Relaxed structures: Ru4PdNi3Si4

A uniaxial stress strained Ru4PdNi3Si4 along [010]. Positive strain is tensile. Indices refer to the conventional cell of the ordered crystal (Pm). The atoms and the rest of the lattice relaxed, so that the only stress is the imposed one.

Ru4PdNi3Si4 (Pm), -1% uniaxial strain along [010], relaxed in r2SCAN (VASP):
{"group": "Pm", "cell": {"a": 5.259, "b": 3.891, "c": 7.271, "beta": 94.7}, "sites": [["Ni", "1b", 0.0346, 0.5, 0.219], ["Ni", "1b", 0.1601, 0.5, 0.5593], ["Ni", "1b", 0.5069, 0.5, 0.3142], ["Pd", "1a", 0.4644, 0, 0.6947], ["Ru", "1a", 0.355, 0, 0.0865], ["Ru", "1a", 0.7959, 0, 0.4113], ["Ru", "1a", 0.9826, 0, 0.7768], ["Ru", "1b", 0.6717, 0.5, 0.9398], ["Si", "1a", 0.2469, 0, 0.3901], ["Si", "1a", 0.8366, 0, 0.0843], ["Si", "1b", 0.2081, 0.5, 0.9103], ["Si", "1b", 0.7374, 0.5, 0.6137]]}

Ru4PdNi3Si4 (Pm), -1% uniaxial strain along [010], relaxed in PBEsol (VASP):
{"group": "Pm", "cell": {"a": 5.201, "b": 3.889, "c": 7.258, "beta": 94.29}, "sites": [["Ni", "1b", 0.0318, 0.5, 0.2214], ["Ni", "1b", 0.1639, 0.5, 0.5599], ["Ni", "1b", 0.5119, 0.5, 0.3069], ["Pd", "1a", 0.4648, 0, 0.6989], ["Ru", "1a", 0.3529, 0, 0.0849], ["Ru", "1a", 0.7956, 0, 0.413], ["Ru", "1a", 0.9814, 0, 0.7754], ["Ru", "1b", 0.6709, 0.5, 0.9402], ["Si", "1a", 0.2536, 0, 0.3923], ["Si", "1a", 0.8388, 0, 0.0854], ["Si", "1b", 0.202, 0.5, 0.9098], ["Si", "1b", 0.7323, 0.5, 0.6119]]}

Ru4PdNi3Si4 (Pm), -0.5% uniaxial strain along [010], relaxed in r2SCAN (VASP):
{"group": "Pm", "cell": {"a": 5.247, "b": 3.911, "c": 7.259, "beta": 94.7}, "sites": [["Ni", "1b", 0.0341, 0.5, 0.2193], ["Ni", "1b", 0.1612, 0.5, 0.5597], ["Ni", "1b", 0.5077, 0.5, 0.3135], ["Pd", "1a", 0.4648, 0, 0.6952], ["Ru", "1a", 0.3551, 0, 0.0866], ["Ru", "1a", 0.7953, 0, 0.411], ["Ru", "1a", 0.9827, 0, 0.7766], ["Ru", "1b", 0.6716, 0.5, 0.9395], ["Si", "1a", 0.247, 0, 0.3906], ["Si", "1a", 0.8364, 0, 0.0838], ["Si", "1b", 0.2068, 0.5, 0.911], ["Si", "1b", 0.7373, 0.5, 0.6132]]}

Ru4PdNi3Si4 (Pm), -0.5% uniaxial strain along [010], relaxed in PBEsol (VASP):
{"group": "Pm", "cell": {"a": 5.192, "b": 3.909, "c": 7.244, "beta": 94.33}, "sites": [["Ni", "1b", 0.0314, 0.5, 0.2214], ["Ni", "1b", 0.1649, 0.5, 0.5605], ["Ni", "1b", 0.5121, 0.5, 0.3067], ["Pd", "1a", 0.4654, 0, 0.6992], ["Ru", "1a", 0.3535, 0, 0.0852], ["Ru", "1a", 0.7948, 0, 0.4126], ["Ru", "1a", 0.9818, 0, 0.7752], ["Ru", "1b", 0.6708, 0.5, 0.9398], ["Si", "1a", 0.2532, 0, 0.3927], ["Si", "1a", 0.8387, 0, 0.0848], ["Si", "1b", 0.201, 0.5, 0.9105], ["Si", "1b", 0.7324, 0.5, 0.6114]]}

Ru4PdNi3Si4 (Pm), +0.5% uniaxial strain along [010], relaxed in r2SCAN (VASP):
{"group": "Pm", "cell": {"a": 5.225, "b": 3.95, "c": 7.235, "beta": 94.72}, "sites": [["Ni", "1b", 0.0331, 0.5, 0.2198], ["Ni", "1b", 0.1634, 0.5, 0.5606], ["Ni", "1b", 0.5095, 0.5, 0.3123], ["Pd", "1a", 0.4657, 0, 0.6961], ["Ru", "1a", 0.3554, 0, 0.087], ["Ru", "1a", 0.794, 0, 0.4104], ["Ru", "1a", 0.983, 0, 0.7761], ["Ru", "1b", 0.6715, 0.5, 0.9389], ["Si", "1a", 0.2471, 0, 0.3916], ["Si", "1a", 0.836, 0, 0.0828], ["Si", "1b", 0.2043, 0.5, 0.9124], ["Si", "1b", 0.7371, 0.5, 0.6122]]}

Ru4PdNi3Si4 (Pm), +0.5% uniaxial strain along [010], relaxed in PBEsol (VASP):
{"group": "Pm", "cell": {"a": 5.175, "b": 3.948, "c": 7.216, "beta": 94.39}, "sites": [["Ni", "1b", 0.0306, 0.5, 0.2215], ["Ni", "1b", 0.1672, 0.5, 0.5616], ["Ni", "1b", 0.5127, 0.5, 0.3062], ["Pd", "1a", 0.4665, 0, 0.6999], ["Ru", "1a", 0.3544, 0, 0.0856], ["Ru", "1a", 0.7933, 0, 0.4117], ["Ru", "1a", 0.9824, 0, 0.775], ["Ru", "1b", 0.6705, 0.5, 0.939], ["Si", "1a", 0.2524, 0, 0.3936], ["Si", "1a", 0.8381, 0, 0.0837], ["Si", "1b", 0.1992, 0.5, 0.9119], ["Si", "1b", 0.7327, 0.5, 0.6103]]}

Ru4PdNi3Si4 (Pm), +1% uniaxial strain along [010], relaxed in r2SCAN (VASP):
{"group": "Pm", "cell": {"a": 5.216, "b": 3.97, "c": 7.222, "beta": 94.73}, "sites": [["Ni", "1b", 0.0327, 0.5, 0.2199], ["Ni", "1b", 0.1646, 0.5, 0.5612], ["Ni", "1b", 0.5101, 0.5, 0.3117], ["Pd", "1a", 0.4661, 0, 0.6965], ["Ru", "1a", 0.3555, 0, 0.0871], ["Ru", "1a", 0.7933, 0, 0.41], ["Ru", "1a", 0.9832, 0, 0.7759], ["Ru", "1b", 0.6713, 0.5, 0.9386], ["Si", "1a", 0.247, 0, 0.3921], ["Si", "1a", 0.8356, 0, 0.0823], ["Si", "1b", 0.2032, 0.5, 0.913], ["Si", "1b", 0.7372, 0.5, 0.6116]]}

Ru4PdNi3Si4 (Pm), +1% uniaxial strain along [010], relaxed in PBEsol (VASP):
{"group": "Pm", "cell": {"a": 5.167, "b": 3.968, "c": 7.202, "beta": 94.41}, "sites": [["Ni", "1b", 0.0301, 0.5, 0.2216], ["Ni", "1b", 0.1685, 0.5, 0.5623], ["Ni", "1b", 0.513, 0.5, 0.3059], ["Pd", "1a", 0.467, 0, 0.7002], ["Ru", "1a", 0.3548, 0, 0.0858], ["Ru", "1a", 0.7925, 0, 0.4113], ["Ru", "1a", 0.9827, 0, 0.7748], ["Ru", "1b", 0.6703, 0.5, 0.9385], ["Si", "1a", 0.2521, 0, 0.394], ["Si", "1a", 0.8379, 0, 0.0832], ["Si", "1b", 0.1983, 0.5, 0.9126], ["Si", "1b", 0.7329, 0.5, 0.6097]]}

Ru4PdNi3Si4 (Pm), +1% uniaxial strain along [010], other dimensions held, relaxed in r2SCAN (VASP):
{"group": "Pm", "cell": {"a": 5.235, "b": 3.97, "c": 7.248, "beta": 94.71}, "sites": [["Ni", "1b", 0.033, 0.5, 0.2194], ["Ni", "1b", 0.1634, 0.5, 0.5607], ["Ni", "1b", 0.5098, 0.5, 0.3126], ["Pd", "1a", 0.4659, 0, 0.6958], ["Ru", "1a", 0.3554, 0, 0.0872], ["Ru", "1a", 0.7943, 0, 0.4103], ["Ru", "1a", 0.9833, 0, 0.7765], ["Ru", "1b", 0.6713, 0.5, 0.9385], ["Si", "1a", 0.2468, 0, 0.3916], ["Si", "1a", 0.8342, 0, 0.0824], ["Si", "1b", 0.2047, 0.5, 0.9128], ["Si", "1b", 0.7378, 0.5, 0.6122]]}

Ru4PdNi3Si4 (Pm), +1% uniaxial strain along [010], other dimensions held, relaxed in PBEsol (VASP):
{"group": "Pm", "cell": {"a": 5.183, "b": 3.968, "c": 7.231, "beta": 94.35}, "sites": [["Ni", "1b", 0.0302, 0.5, 0.2212], ["Ni", "1b", 0.1675, 0.5, 0.5617], ["Ni", "1b", 0.513, 0.5, 0.3065], ["Pd", "1a", 0.4668, 0, 0.6997], ["Ru", "1a", 0.3542, 0, 0.0859], ["Ru", "1a", 0.7934, 0, 0.4117], ["Ru", "1a", 0.9827, 0, 0.7752], ["Ru", "1b", 0.6704, 0.5, 0.9386], ["Si", "1a", 0.2523, 0, 0.3937], ["Si", "1a", 0.8367, 0, 0.0833], ["Si", "1b", 0.1994, 0.5, 0.9122], ["Si", "1b", 0.7333, 0.5, 0.6102]]}
